Magnetic moments of Co3VAsO8 (C2/m)

The starting structure is Materials Project mp-1216438.

Method
VASP relaxed the atoms and the lattice in PBE+U, with PBE PAW potentials (O, V_pv, Co, As), a 520 eV cutoff, Gaussian smearing of 0.05 eV, U = 3.25 eV on V d, U = 3.32 eV on Co d and 4×4×3 k-points along the computed cell's own vectors. r2SCAN was run once at that geometry, with no U, from the same starting spins. The spins are collinear and spin–orbit coupling is left out, so no moment has an orbital part. An atom's moment is the part within a sphere round it, so the atoms' moments needn't add up to the cell's. In a test, such moments on V to Ni lay typically 0.2 to 0.4 μB from measured ordered moments. In a test, a search of spin orders like the one below ended with antiparallel spins for three in four known antiferromagnets, and with parallel ones for seven in eight ferromagnets.

Computing times, on virtual CPUs of a shared Intel Xeon server
Method | k-points | Work | Runs | Total CPU time
PBE+U (VASP) | 4×4×3 | 1 cell of 26 atoms, relaxed | 10 | 35 h
r2SCAN (VASP) | 4×4×3 | 1 cell of 26 atoms, fixed geometry | 1 | 7.7 h
A total includes any relaxation, mostly from another method's geometry, and further runs for band edges, spin states, other properties or references, whose cells and meshes can differ.

The PBE+U formation energy is against the pure elements, each relaxed by the same method but with no U on V or Co. It includes the fitted corrections of Wang et al. (2021) that the Materials Project uses: −0.687 eV for each O, −1.700 eV for each V and −1.638 eV for each Co. In a test on known compounds, such values lay typically 0.05 eV per atom from measured enthalpies, and over 0.18 in one case of ten. It doesn't show whether the crystal is stable against other compounds.

Structure
The crystal is monoclinic (C2/m). Its 26-atom cell in POSCAR format:
Co3VAsO8
1.0
5.8111 -3.0437 0.0002
5.8111 3.0437 0.0002
-0.0021 0 8.3373
O V Co As
16 2 6 2
Direct
0.2461 0.2461 0.2689
0.7539 0.7539 0.7311
0.2515 0.2515 0.7734
0.7485 0.7485 0.2266
0.4982 0.4982 0.253
0.5018 0.5018 0.747
0.9966 0.9966 0.7481
0.0034 0.0034 0.2519
0.115 0.6448 0.4991
0.3552 0.885 0.5009
0.8491 0.3834 0.9955
0.6166 0.1509 0.0045
0.885 0.3552 0.5009
0.6448 0.115 0.4991
0.1509 0.6166 0.0045
0.3834 0.8491 0.9955
0.3796 0.3796 0.8829
0.6204 0.6204 0.1171
0.5 0.5 0.5
0 0 0
0.1129 0.6146 0.2523
0.3854 0.8871 0.7477
0.8871 0.3854 0.7477
0.6146 0.1129 0.2523
0.1228 0.1228 0.3846
0.8772 0.8772 0.6154

Spin moments in μB, in the same order of atoms:
PBE+U: 0.00 0.00 0.01 0.01 0.02 0.02 −0.02 −0.02 0.06 0.06 −0.03 −0.03 −0.01 −0.01 0.00 0.00 −0.04 −0.04 2.72 −2.71 2.71 2.71 −2.71 −2.71 0.00 0.00
r2SCAN: 0.01 0.01 0.01 0.01 0.02 0.02 −0.03 −0.03 0.08 0.08 −0.04 −0.04 −0.01 −0.01 −0.01 −0.01 −0.04 −0.04 2.69 −2.67 2.66 2.66 −2.66 −2.66 0.00 0.00

Results
Property | Method and value
Net spin moment of the 26-atom cell | PBE+U gives 0.00 μB, r2SCAN gives 0.00 μB
Formation energy | PBE+U gives −1.736 eV/atom
Volume | PBE+U gives 11.34 Å³ per atom

In PBE+U the state given has antiparallel spins that cancel, and a gap at the computed k-points. Its spins started with sizes of 4 μB on Co. The crystal was first relaxed from a start with parallel spins, and two other patterns of signs were then tried at that geometry. The lower lay 4 meV per atom of Co below the first state, so it was relaxed in its turn and is the one given. The first had parallel spins, with a net moment of 18.00 μB for this cell. So small a difference leaves the true order open. The relaxation kept the symmetry of the atoms and their starting spins. Any distortions of under 0.02 Å were then averaged out.